Computed properties of LaYOs2Ge2Si4 (Amm2)

LaYOs2Ge2Si4 was built from LaRuGeSi2 (I4mm) by replacing 50% of the La by Y in an ordered pattern, then replacing Ru by Os.

How was it computed?
Our DFT code relaxed the cell in r2SCAN, with our DFT code's soft PAW datasets, plane waves to 500 eV, Gaussian smearing of 0.1 eV. A copy was also relaxed with PBEsol (our DFT code) and the machine-learned potential SevenNet-l3i5.

Computing times, on virtual CPUs of a shared AMD EPYC server
Method | k-points | One run
r2SCAN (our DFT code) | 7×7×6 | 2 min on 1 CPU
PBEsol (our DFT code) | 7×7×6 | 69 s on 1 CPU
r2SCAN (our DFT code, second run) | 7×7×6 | 1.7 min on 1 CPU
HSE06 (our DFT code) | 7×7×6 | 3.1 min on 8 CPUs
SevenNet-l3i5 | n/a | under 1 s on 1 CPU
One run is the wall time to compute the 10-atom cell from scratch, at fixed geometry with those k-points, plus any analysis of its bands, orbitals and charges, which differs between methods.

The density of states is a broadened average over interpolated bands, and can be 20% or more from the value at the Fermi level itself.

Where are the atoms?
The crystal is orthorhombic (Amm2). Its primitive cell in JSON:
{"lattice_angstrom": [[-2.1306, -2.1306, -5.0544], [2.1306, 2.1306, -5.0544], [4.2659, -4.2659, 0.0]], "species": ["Si", "Si", "Si", "Si", "Ge", "Ge", "Os", "Os", "Y", "La"], "fractional": [[0.5075, 0.0154, 0.7531], [0.0154, 0.5075, 0.2469], [0.0154, 0.5075, 0.7531], [0.5075, 0.0154, 0.2469], [0.4251, 0.4251, 0.0], [0.9225, 0.9225, 0.5], [0.1604, 0.1604, 0.5], [0.6636, 0.6636, 0.0], [0.9964, 0.9964, 0.0], [0.5004, 0.5004, 0.5]]}

What does the calculation predict?
Method | Formation energy (eV/atom) | Volume per atom (Å³) | Bulk modulus (GPa) | Density of states at E_F (states/eV per atom)
r2SCAN | −0.614 | 18.38 | n/a | 0.36
PBEsol | −0.632 | 18.02 | 128 | 0.37
SevenNet-l3i5 | −0.570 | 18.69 | 111 | n/a

It has no band gap in r2SCAN. It has none in HSE06 either. GAM in the program VASP disagrees on the formation energy, giving −0.411 eV/atom.

What is known of its stability?
At 0 K, r2SCAN finds no imaginary vibration at the zone centre.